Trigonal LuBiAl2O6 from first principles

LuBiAl2O6 was modelled from LaYAl2O6 (R32; itself made from LaAlO3 by substitution) by replacing La by Lu, then replacing Y by Bi.

Method
Structure relaxed by PBE in the program VASP. Also run on that structure: the hybrid HSE06@PBE (GPAW) and r2SCAN (VASP). Relaxed separately: the machine-learned potential SevenNet-0.

Computing times, on virtual CPUs of a shared server
Method | k-points | One run
PBE (VASP) | 6×6×6 | not given
r2SCAN (VASP) | 6×6×6 | not given
HSE06@PBE (GPAW) | 3×3×3 | 2.2 min on 2 CPUs
SevenNet-0 | n/a | under 1 s on 1 CPU
One run is the wall time to compute the 10-atom cell from scratch, at fixed geometry with those k-points, plus any analysis of its bands, orbitals and charges, which differs between methods.

A machine-learned potential finds that this structure, once disturbed, distorts and gains at least 39 meV per atom. Spin-orbit coupling is left out of the properties listed below, though the crystal holds Bi. PBE (VASP): With the Lu_3 pseudopotential, Lu's bonds to O and F come out up to about 1% shorter than in all-electron runs with the same functional, and volumes up to 4% smaller. In PBE, the valence edge lies off the points of symmetry and was only roughly located, which at times puts the hole mass 10% or more off.

Structure
The crystal is trigonal (R32). Its primitive cell in extended XYZ format, in Å:
10
Lattice="-2.6688 -1.5409 4.2905 2.6688 -1.5409 4.2905 0 3.0817 4.2905" pbc="T T T"
O -1.501 0.481 4.291
O 1.167 1.06 4.291
O 0.334 -1.541 4.291
O -1.104 -1.912 6.436
O 2.208 0 6.436
O -1.104 1.912 6.436
Al 0 0 9.655
Al 0 0 3.217
Bi 0 0 0
Lu 0 0 6.436

Lu has 3 O at 2.21 Å; Al has 6 O at 1.91 to 1.93 Å; Bi has 3 O at 2.33 Å.

Stability
At 0 K, SevenNet-0 finds it unstable, with imaginary vibration at the zone centre (down to 111i cm⁻¹).

Properties
Band gap (eV): PBE gives 2.61, HSE06@PBE gives 3.75, r2SCAN gives 3.01
Formation energy (eV/atom): PBE gives −2.669
Volume per atom (Å³): PBE gives 10.59, SevenNet-0 gives 10.53
Harmonic-mean electron mass (m_e): PBE gives 0.408
Harmonic-mean hole mass (m_e): PBE gives 1.22

In PBE the gap is nearly direct; the valence edge is mainly O p; the conduction edge is mainly Bi p.